Relaxed structures: UNiSn

In UNiSn, one Ni atom in 8 was replaced by Mn, Cu or Zn. All runs used one cell of 24 atoms, in which the atoms and the lattice relaxed.

UNiSn (F-43m), spin-polarized, relaxed in PBEsol:
{"group": "F-43m", "cell": {"a": 6.296}, "sites": [["Ni", "4d", 0.25, 0.25, 0.75], ["Sn", "4b", 0, 0, 0.5], ["U", "4a", 0, 0, 0]]}

UNiSn (F-43m), spin-polarized, relaxed in LDA:
{"group": "F-43m", "cell": {"a": 6.241}, "sites": [["Ni", "4d", 0.25, 0.25, 0.75], ["Sn", "4b", 0, 0, 0.5], ["U", "4a", 0, 0, 0]]}

UNiSn (F-43m), spin-polarized, relaxed in r2SCAN:
{"group": "F-43m", "cell": {"a": 6.404}, "sites": [["Ni", "4d", 0.25, 0.25, 0.75], ["Sn", "4b", 0, 0, 0.5], ["U", "4a", 0, 0, 0]]}

Cu substituting for Ni in UNiSn (F-43m), 1 in 8, spin-polarized, relaxed in PBEsol:
{"group": "F-43m", "cell": {"a": 12.619}, "sites": [["Cu", "4d", 0.25, 0.25, 0.75], ["Ni", "4c", 0.25, 0.25, 0.25], ["Ni", "24f", 0, 0, 0.2506], ["Sn", "16e", 0.1251, 0.1251, 0.8749], ["Sn", "16e", 0.1263, 0.1263, 0.3737], ["U", "16e", 0.1222, 0.1222, 0.6222], ["U", "16e", 0.1244, 0.1244, 0.1244]]}

Cu substituting for Ni in UNiSn (F-43m), 1 in 8, spin-polarized, relaxed in LDA:
{"group": "F-43m", "cell": {"a": 12.508}, "sites": [["Cu", "4d", 0.25, 0.25, 0.75], ["Ni", "4c", 0.25, 0.25, 0.25], ["Ni", "24f", 0, 0, 0.2504], ["Sn", "16e", 0.1254, 0.1254, 0.8746], ["Sn", "16e", 0.1264, 0.1264, 0.3736], ["U", "16e", 0.122, 0.122, 0.622], ["U", "16e", 0.1243, 0.1243, 0.1243]]}

Zn substituting for Ni in UNiSn (F-43m), 1 in 8, spin-polarized, relaxed in PBEsol:
{"group": "F-43m", "cell": {"a": 12.654}, "sites": [["Ni", "4c", 0.25, 0.25, 0.25], ["Ni", "24f", 0, 0, 0.251], ["Sn", "16e", 0.1241, 0.1241, 0.8759], ["Sn", "16e", 0.1271, 0.1271, 0.3729], ["U", "16e", 0.1201, 0.1201, 0.6201], ["U", "16e", 0.1244, 0.1244, 0.1244], ["Zn", "4d", 0.25, 0.25, 0.75]]}

Zn substituting for Ni in UNiSn (F-43m), 1 in 8, spin-polarized, relaxed in LDA:
{"group": "F-43m", "cell": {"a": 12.538}, "sites": [["Ni", "4c", 0.25, 0.25, 0.25], ["Ni", "24f", 0, 0, 0.2506], ["Sn", "16e", 0.1245, 0.1245, 0.8755], ["Sn", "16e", 0.1272, 0.1272, 0.3728], ["U", "16e", 0.1199, 0.1199, 0.6199], ["U", "16e", 0.1242, 0.1242, 0.1242], ["Zn", "4d", 0.25, 0.25, 0.75]]}

Zn substituting for Ni in UNiSn (F-43m), 1 in 8, spin-polarized, relaxed in r2SCAN:
{"group": "F-43m", "cell": {"a": 12.905}, "sites": [["Ni", "4c", 0.25, 0.25, 0.25], ["Ni", "24f", 0, 0, 0.2533], ["Sn", "16e", 0.1232, 0.1232, 0.8768], ["Sn", "16e", 0.1271, 0.1271, 0.3729], ["U", "16e", 0.1202, 0.1202, 0.6202], ["U", "16e", 0.1244, 0.1244, 0.1244], ["Zn", "4d", 0.25, 0.25, 0.75]]}
